MnIr4CuAl2 (P4/mmm)

MnIr4CuAl2 was built from MnRh4CuGa2 (P4/mmm) by replacing Rh by Ir, then replacing Ga by Al.

How was it computed?
Structure relaxed by r2SCAN in the program VASP. Relaxed separately: PBEsol (VASP) and the machine-learned potential PET-OMat-S.

Computing times, on virtual CPUs of a shared Intel Xeon server
Method | k-points | One run
r2SCAN (VASP) | 8×8×3 | not given
PBEsol (VASP) | 8×8×3 | not given
PET-OMat-S | n/a | under 1 s on 1 CPU
PBEsol+DMFT (w2dynamics) | 10×10×8 | 5.9 min on 8 CPUs
One run is the wall time to compute the 16-atom cell from scratch, at fixed geometry with those k-points, plus any analysis of its bands, orbitals and charges, which differs between methods. DMFT's k-points and times are for primitive cells, which can have fewer atoms, and one run covers its bands and all the iterations of its loop.

r2SCAN tends to overstate a metal's moments. The formation energy's elemental references include antiferromagnetic fcc Mn. The density of states is a broadened average over interpolated bands, and can be 20% or more from the value at the Fermi level itself. Bulk MnIr4CuAl2 was computed with one antiparallel order, which can lower its symmetry. At its relaxed geometry under PBEsol, the parallel order ends about 20 meV per magnetic atom higher, and no other order was tried. That test may not hold for r2SCAN, which finds much larger moments.

Where are the atoms?
data_MnIr4CuAl2
_symmetry_space_group_name_H-M 'P4/mmm'
_symmetry_Int_Tables_number 123
_cell_length_a 4.24
_cell_length_b 4.24
_cell_length_c 5.977
_cell_angle_alpha 90
_cell_angle_beta 90
_cell_angle_gamma 90
loop_
_atom_site_label
_atom_site_fract_x
_atom_site_fract_y
_atom_site_fract_z
Mn1 0 0 0
Cu1 0.5 0.5 0.5
Al1 0 0 0.5
Al2 0.5 0.5 0
Ir1 0 0.5 0.2524

What does the calculation predict?
Property | Method and value
Formation energy (eV/atom) | r2SCAN gives −0.608, PBEsol gives −0.466, PET-OMat-S gives −0.503
Volume per atom (Å³) | r2SCAN gives 13.43, PBEsol gives 13.20, PET-OMat-S gives 13.60
Bulk modulus (GPa) | PET-OMat-S gives 225
Density of states within 0.4 eV of E_F (states/eV per atom) | r2SCAN gives 0.59, PBEsol gives 0.61

It has no band gap in r2SCAN, and the states at the Fermi level are mainly Ir d. Dynamical mean-field theory (PBEsol+DMFT in w2dynamics; U = 6 eV and J = 0.76 eV on Mn d) describes the paramagnet at 600 K. Such results depend on U and J. The paramagnet is a metal whose carriers scatter off the localised d electrons of Mn, so no mass enhancement is given. It has unscreened d moments of up to 3.6 μB.

What is known of its stability?
At 0 K, PET-OMat-S finds no imaginary vibration in a supercell of 64 atoms.